Mo3S3Se2Te (Cm)

The starting structure is that of MoS2 (R3m), with 1/3 of the S replaced by Se and 1/6 of the S replaced by Te in one ordered arrangement.

The geometry is from r2SCAN+D3(BJ) (VASP, 450 eV cutoff) under symmetry constraints. Single-point runs followed with the hybrid HSE06+D3(BJ) (VASP) and mTASK (VASP). Values from rev-vdW-DF2 (VASP) follow a separate relaxation.

Computing times, on virtual CPUs of a shared Intel Xeon server
Method | k-points | One run
r2SCAN+D3(BJ) (VASP) | 10×5×10 | not given
r2SCAN+D3(BJ) (GPAW) | 10×5×10 | 17 min on 8 CPUs
rev-vdW-DF2 (VASP) | 10×5×10 | not given
mTASK (VASP) | 10×5×10 | not given
HSE06+D3(BJ) (VASP) | 5×3×5 | not given
One run is the wall time to compute the 9-atom cell from scratch, at fixed geometry with those k-points, plus any analysis of its bands, orbitals and charges, which differs between methods. Semilocal runs correct the energies, forces and stresses of HSE06+D3(BJ) (VASP) for a coarse k-mesh, and a single run's time leaves them out.

Spin-orbit coupling is left out of the properties listed below, though the crystal holds Te. The formation energy's elemental references include the S8 molecule. mTASK is a more strongly nonlocal form of the meta-GGA TASK, made for the gaps of low-dimensional materials. The HSE06+D3(BJ) k-mesh is coarse, which can put its gap about 0.1 eV off.

The crystal is monoclinic (Cm). Its primitive cell in extended XYZ format, in Å:
9
Lattice="0 3.2757 0 -1.8881 0 6.504 8.4694 -1.6379 -0.0077" pbc="T T T"
S 1.897 0 4.998
S 4.675 1.638 4.922
S 6.612 1.638 1.479
Se -0.951 1.638 4.769
Se 0.893 1.638 1.603
Mo 6.54 1.638 6.427
Mo 0.934 1.638 6.47
Mo 3.801 0 6.47
Te 3.794 0 1.888

Band gap (eV): r2SCAN+D3(BJ) gives 0.93, HSE06+D3(BJ) gives 1.33, rev-vdW-DF2 gives 0.78, mTASK gives 1.20
Formation energy (eV/atom): r2SCAN+D3(BJ) gives −0.814, rev-vdW-DF2 gives −0.776
Volume per atom (Å³): r2SCAN+D3(BJ) gives 20.04, rev-vdW-DF2 gives 20.04
Harmonic-mean hole mass (m_e): r2SCAN+D3(BJ) gives 0.92, rev-vdW-DF2 gives 0.99

In r2SCAN+D3(BJ) the gap is indirect; the valence edge is mainly Mo d; the conduction edge is mainly Mo d.